Relaxed structures: PbFe2HfO6

Films of PbFe2HfO6 were cut with (010) or (110) faces. Each has the bulk's composition, and bare surfaces. Indices refer to the conventional cell of the ordered crystal (Pmn21). The in-plane lattice was held at the bulk's, and all atoms relaxed.

PbFe2HfO6 (Pmn21), spin-polarized, not the ground state, relaxed in PBEsol (doubtful):
{"group": "Pmn2_1", "cell": {"a": 7.514, "b": 5.531, "c": 5.257}, "sites": [["Fe", "4b", 0.2492, 0.7477, 0.5013], ["Hf", "2a", 0, 0.1858, 0.5363], ["O", "2a", 0, 0.2649, 0.1556], ["O", "2a", 0, 0.804, 0.4365], ["O", "4b", 0.1861, 0.4391, 0.6684], ["O", "4b", 0.197, 0.9968, 0.7683], ["Pb", "2a", 0, 0.7078, 0.9956]]}

PbFe2HfO6 (Pmn21), spin-polarized, not the ground state, relaxed in r2SCAN:
{"group": "Pmn2_1", "cell": {"a": 7.692, "b": 5.618, "c": 5.369}, "sites": [["Fe", "4b", 0.2498, 0.7418, 0.5069], ["Hf", "2a", 0, 0.1813, 0.5383], ["O", "2a", 0, 0.2655, 0.1662], ["O", "2a", 0, 0.8142, 0.4212], ["O", "4b", 0.1831, 0.4321, 0.6646], ["O", "4b", 0.1875, 0.9928, 0.7661], ["Pb", "2a", 0, 0.7189, 0.9991]]}

PbFe2HfO6 (Pmn21), spin-polarized, not the ground state, relaxed in r2SCAN+rVV10:
{"group": "Pmn2_1", "cell": {"a": 7.656, "b": 5.605, "c": 5.351}, "sites": [["Fe", "4b", 0.2498, 0.2592, 0.0068], ["Hf", "2a", 0, 0.1797, 0.5377], ["O", "2a", 0, 0.2654, 0.1652], ["O", "2a", 0, 0.8125, 0.4216], ["O", "4b", 0.1833, 0.4311, 0.6646], ["O", "4b", 0.1885, 0.9916, 0.767], ["Pb", "2a", 0, 0.7188, 0.9987]]}

The (010) surface of PbFe2HfO6 (Pmn21), 11.1 Å film, spin-polarized, not the ground state, relaxed in HSE06:
40
Lattice="5.3607 0 0 0 7.6915 0 0 0 23.3898" pbc="T T F"
O 0.96 2.404 6.675
O 0.96 5.287 6.675
Pb 0.025 0 6.98
O 3.54 3.846 7.335
Fe 2.569 2.069 7.583
Fe 2.569 5.623 7.583
O 2.181 0 7.691
Hf 0.157 3.846 7.83
O 4.181 1.386 8.689
O 4.181 6.306 8.689
O 1.523 2.4 9.13
O 1.523 5.291 9.13
Hf 2.888 0 9.811
O 4.915 3.846 9.905
O 0.895 0 10.327
Fe 5.349 1.91 10.301
Fe 5.349 5.781 10.301
Pb 2.667 3.846 10.623
O 3.587 1.397 11.222
O 3.587 6.294 11.222
O 0.907 2.449 12.167
O 0.907 5.243 12.167
Pb 5.347 0 12.767
Fe 2.669 1.936 13.089
O 3.576 3.846 13.063
Fe 2.669 5.756 13.089
O 2.235 0 13.485
Hf 0.208 3.846 13.579
O 4.203 1.446 14.26
O 4.203 6.246 14.26
O 1.501 2.46 14.701
O 1.501 5.231 14.701
Hf 2.838 0 15.56
O 4.861 3.846 15.699
Fe 5.249 1.777 15.806
Fe 5.249 5.915 15.806
O 0.859 0 16.055
Pb 2.706 3.846 16.41
O 3.641 1.441 16.715
O 3.641 6.25 16.715

The (010) surface of PbFe2HfO6 (Pmn21), 11.1 Å film, spin-polarized, not the ground state, relaxed in PBEsol (doubtful):
40
Lattice="5.2608 0 0 0 7.515 0 0 0 23.3898" pbc="T T F"
O 0.983 2.354 6.524
O 0.983 5.161 6.524
Pb 5.242 0 6.605
O 3.435 3.758 7.183
O 2.116 0 7.444
Fe 2.553 1.997 7.372
Fe 2.553 5.518 7.372
Hf 0.159 3.758 7.735
O 4.101 1.39 8.291
O 4.101 6.125 8.291
O 1.479 2.309 9.009
O 1.479 5.206 9.009
Hf 2.802 0 9.545
O 4.816 3.758 9.848
Fe 5.211 1.836 9.955
Fe 5.211 5.679 9.955
O 0.822 0 10.163
O 3.635 1.373 10.836
Pb 2.553 3.758 10.773
O 3.635 6.142 10.836
Pb 5.184 0 12.617
O 1.005 2.385 12.554
O 1.005 5.13 12.554
O 3.453 3.758 13.227
Fe 2.581 1.921 13.435
Fe 2.581 5.594 13.435
O 2.185 0 13.542
Hf 0.172 3.758 13.845
O 4.109 1.449 14.381
O 4.109 6.066 14.381
O 1.471 2.367 15.098
O 1.471 5.148 15.098
Hf 2.789 0 15.655
O 4.746 3.758 15.946
Fe 5.183 1.761 16.018
Fe 5.183 5.754 16.018
O 0.804 0 16.207
Pb 2.611 3.758 16.785
O 3.614 1.403 16.865
O 3.614 6.112 16.865

The (010) surface of PbFe2HfO6 (Pmn21), 11.1 Å film, spin-polarized, not the ground state, relaxed in r2SCAN:
40
Lattice="5.3696 0 0 0 7.6896 0 0 0 23.3898" pbc="T T F"
O 0.954 2.407 6.677
O 0.954 5.282 6.677
Pb 0.006 0 6.975
O 3.551 3.845 7.333
Fe 2.574 2.069 7.573
Fe 2.574 5.621 7.573
O 2.175 0 7.692
Hf 0.153 3.845 7.835
O 4.198 1.384 8.678
O 4.198 6.305 8.678
O 1.537 2.4 9.136
O 1.537 5.289 9.136
Hf 2.893 0 9.801
O 4.919 3.845 9.909
O 0.905 0 10.327
Fe 5.358 1.902 10.302
Fe 5.358 5.787 10.302
Pb 2.677 3.845 10.63
O 3.587 1.394 11.215
O 3.587 6.296 11.215
O 0.902 2.451 12.175
O 0.902 5.238 12.175
Pb 5.362 0 12.759
Fe 2.674 1.942 13.088
O 3.59 3.845 13.063
Fe 2.674 5.747 13.088
O 2.234 0 13.48
Hf 0.208 3.845 13.589
O 4.222 1.445 14.254
O 4.222 6.245 14.254
O 1.513 2.461 14.712
O 1.513 5.229 14.712
Hf 2.838 0 15.555
O 4.86 3.845 15.698
Fe 5.258 1.776 15.817
Fe 5.258 5.914 15.817
O 0.866 0 16.057
Pb 2.691 3.845 16.415
O 3.639 1.438 16.713
O 3.639 6.252 16.713

The (010) surface of PbFe2HfO6 (Pmn21), 11.1 Å film, spin-polarized, not the ground state, relaxed in r2SCAN+rVV10:
40
Lattice="5.3502 0 0 0 7.6556 0 0 0 23.3898" pbc="T T F"
O 0.946 2.393 6.688
O 0.946 5.262 6.688
Pb 5.348 0 6.987
O 3.535 3.828 7.343
Fe 2.567 2.057 7.577
Fe 2.567 5.599 7.577
O 2.17 0 7.697
Hf 0.151 3.828 7.853
O 4.187 1.383 8.688
O 4.187 6.272 8.688
O 1.537 2.38 9.145
O 1.537 5.275 9.145
Hf 2.879 0 9.803
O 4.905 3.828 9.923
O 0.896 0 10.334
Fe 5.344 1.893 10.316
Fe 5.344 5.763 10.316
Pb 2.668 3.828 10.628
O 3.568 1.389 11.223
O 3.568 6.267 11.223
O 0.892 2.439 12.167
O 0.892 5.217 12.167
Pb 5.343 0 12.761
Fe 2.669 1.935 13.073
O 3.571 3.828 13.056
Fe 2.669 5.72 13.073
O 2.23 0 13.467
Hf 0.204 3.828 13.587
O 4.212 1.447 14.245
O 4.212 6.208 14.245
O 1.512 2.445 14.702
O 1.512 5.211 14.702
Hf 2.826 0 15.537
O 4.845 3.828 15.692
Fe 5.242 1.771 15.813
Fe 5.242 5.885 15.813
O 0.86 0 16.047
Pb 2.673 3.828 16.403
O 3.621 1.434 16.701
O 3.621 6.221 16.701
